NbSnS2Se2 (P-3m1)

This crystal was modelled from TaSnS2Se2 (P-3m1; itself made from SnS2 by substitution) by replacing Ta by Nb.

The geometry is from rVV10 (our DFT code, 420 eV cutoff) under symmetry constraints. Single-point runs followed with the hybrid HSE06 (our DFT code). Values from r2SCAN+rVV10 (VASP) follow a separate relaxation.

Computing times, on virtual CPUs of a shared AMD EPYC server
Method | k-points | One run
rVV10 (our DFT code) | 12×12×3 | 32 s on 1 CPU
mBEEF (VASP) | 12×12×3 | not given
r2SCAN+rVV10 (VASP) | 12×12×3 | not given
HSE06 (our DFT code) | 10×10×3 | 2 min on 4 CPUs
One run is the wall time to compute the 6-atom cell from scratch, at fixed geometry with those k-points, plus any analysis of its bands, orbitals and charges, which differs between methods.

The formation energy's elemental references include the S8 molecule. HSE06 tends to make a metal's bands too wide and its moments too large, so a GGA is often nearer to measurement. The density of states is a broadened average over interpolated bands, and can be 20% or more from the value at the Fermi level itself. The geometry comes from the rVV10 functional, which tends to make lattice constants too large, by up to about 3%.

Property | Method and value
Formation energy (eV/atom) | rVV10 gives −0.624, r2SCAN+rVV10 gives −0.759
Volume per atom (Å³) | rVV10 gives 23.10, r2SCAN+rVV10 gives 22.55
Density of states at E_F (states/eV per atom) | rVV10 gives 0.41, HSE06 gives 0.33, r2SCAN+rVV10 gives 0.36
Highest phonon at Γ (cm⁻¹) | rVV10 gives 336

It has no band gap in rVV10, and the states at the Fermi level are mainly Nb d. It has none in HSE06 either.

At 0 K, rVV10 finds no imaginary vibration at the zone centre.

data_NbSnS2Se2
_symmetry_space_group_name_H-M 'P-3m1'
_symmetry_Int_Tables_number 164
_cell_length_a 3.649
_cell_length_b 3.649
_cell_length_c 12.022
_cell_angle_alpha 90
_cell_angle_beta 90
_cell_angle_gamma 120
loop_
_atom_site_label
_atom_site_fract_x
_atom_site_fract_y
_atom_site_fract_z
S1 0.6667 0.3333 0.3731
Se1 0.3333 0.6667 0.1352
Sn1 0 0 0.5
Nb1 0 0 0